Relaxed structures: NaLaZr2O6

In NaLaZr2O6, one O atom in 18 (site 2 of 3) was replaced by N or Br. All runs used one cell of 30 atoms, in which the atoms and the lattice relaxed.

N substituting for O (site 2 of 3) in NaLaZr2O6 (Imm2), 1 in 18, spin-polarized, relaxed in r2SCAN (VASP):
30
Lattice="-5.7761 0 0 0 -8.1769 0 -2.8881 -4.0884 8.6526" pbc="T T T"
Na -2.888 -4.088 0.074
N -5.776 -8.177 0.49
O -4.379 -5.639 1.484
O -1.397 -5.639 1.484
O -4.379 -2.538 1.484
O -1.397 -2.538 1.484
O -2.888 -8.177 2.281
La -5.776 -4.088 2.818
Zr -2.888 -6.103 2.864
Zr -2.888 -2.074 2.864
Na -5.776 -8.177 3.077
O -2.888 -4.088 3.427
O -4.296 -9.781 4.354
O -1.481 -9.781 4.354
O -4.296 -6.573 4.354
O -1.481 -6.573 4.354
O -5.776 -4.088 5.165
La -2.888 -8.177 5.592
Zr -5.776 -10.209 5.774
Zr -5.776 -6.145 5.774
Na -2.888 -4.088 5.861
O -5.776 -8.177 6.272
O -7.178 -10.669 7.251
O -4.374 -10.669 7.251
O -7.178 -5.684 7.251
O -4.374 -5.684 7.251
O -2.888 -8.177 7.933
Zr -2.888 -10.171 8.634
Zr -2.888 -6.183 8.634
La -5.776 -4.088 8.55

N substituting for O (site 2 of 3) in NaLaZr2O6 (Imm2), 1 in 18, spin-polarized, relaxed in PBEsol (VASP):
30
Lattice="-5.7536 0 0 0 -8.1352 0 -2.8768 -4.0676 8.6239" pbc="T T T"
Na -2.877 -4.068 0.064
N -5.754 -8.135 0.469
O -4.37 -5.609 1.49
O -1.383 -5.609 1.49
O -4.37 -2.527 1.49
O -1.383 -2.527 1.49
O -2.877 -8.135 2.265
La -5.754 -4.068 2.803
Zr -2.877 -6.074 2.855
Zr -2.877 -2.061 2.855
Na -5.754 -8.135 3.031
O -2.877 -4.068 3.412
O -4.271 -9.728 4.349
O -1.482 -9.728 4.349
O -4.271 -6.542 4.349
O -1.482 -6.542 4.349
O -5.754 -4.068 5.142
La -2.877 -8.135 5.571
Zr -5.754 -10.156 5.752
Zr -5.754 -6.114 5.752
Na -2.877 -4.068 5.839
O -5.754 -8.135 6.25
O -7.141 -10.617 7.237
O -4.366 -10.617 7.237
O -7.141 -5.653 7.237
O -4.366 -5.653 7.237
O -2.877 -8.135 7.893
La -5.754 -4.068 8.514
Zr -2.877 -10.123 8.607
Zr -2.877 -6.148 8.607

Br substituting for O (site 2 of 3) in NaLaZr2O6 (Imm2), 1 in 18, relaxed in r2SCAN (VASP):
30
Lattice="-5.7981 0 0 0 -8.4301 0 -2.899 -4.215 8.5977" pbc="T T T"
Na -2.899 -4.215 0.105
Br -5.798 -8.43 1.078
O -4.389 -5.704 1.377
O -1.409 -5.704 1.377
O -4.389 -2.726 1.377
O -1.409 -2.726 1.377
O -2.899 -8.43 2.383
Zr -2.899 -6.229 2.772
Zr -2.899 -2.201 2.772
La -5.798 -4.215 2.876
O -2.899 -4.215 3.349
Na -5.798 -8.43 3.631
O -4.34 -10.214 4.284
O -1.458 -10.214 4.284
O -4.34 -6.646 4.284
O -1.458 -6.646 4.284
La -2.899 -8.43 5.2
O -5.798 -4.215 5.253
Zr -5.798 -10.556 5.765
Zr -5.798 -6.304 5.765
Na -2.899 -4.215 5.797
O -5.798 -8.43 6.1
O -7.21 -11.05 7.262
O -4.386 -11.05 7.262
O -7.21 -5.81 7.262
O -4.386 -5.81 7.262
O -2.899 -8.43 7.622
Zr -2.899 -10.252 8.472
Zr -2.899 -6.608 8.472
La -5.798 -4.215 8.462

Br substituting for O (site 2 of 3) in NaLaZr2O6 (Imm2), 1 in 18, relaxed in PBEsol (VASP):
30
Lattice="-5.7667 0 0 0 -8.3847 0 -2.8833 -4.1924 8.5686" pbc="T T T"
Na -2.883 -4.192 0.089
Br -5.767 -8.385 1.056
O -4.373 -5.674 1.379
O -1.394 -5.674 1.379
O -4.373 -2.711 1.379
O -1.394 -2.711 1.379
O -2.883 -8.385 2.381
Zr -2.883 -6.198 2.762
Zr -2.883 -2.186 2.762
La -5.767 -4.192 2.862
O -2.883 -4.192 3.329
Na -5.767 -8.385 3.601
O -4.312 -10.163 4.276
O -1.455 -10.163 4.276
O -4.312 -6.606 4.276
O -1.455 -6.606 4.276
La -2.883 -8.385 5.173
O -5.767 -4.192 5.229
Zr -5.767 -10.5 5.748
Zr -5.767 -6.269 5.748
Na -2.883 -4.192 5.77
O -5.767 -8.385 6.081
O -7.164 -10.998 7.247
O -4.369 -10.998 7.247
O -7.164 -5.772 7.247
O -4.369 -5.772 7.247
O -2.883 -8.385 7.574
Zr -2.883 -10.195 8.441
Zr -2.883 -6.575 8.441
La -5.767 -4.192 8.437
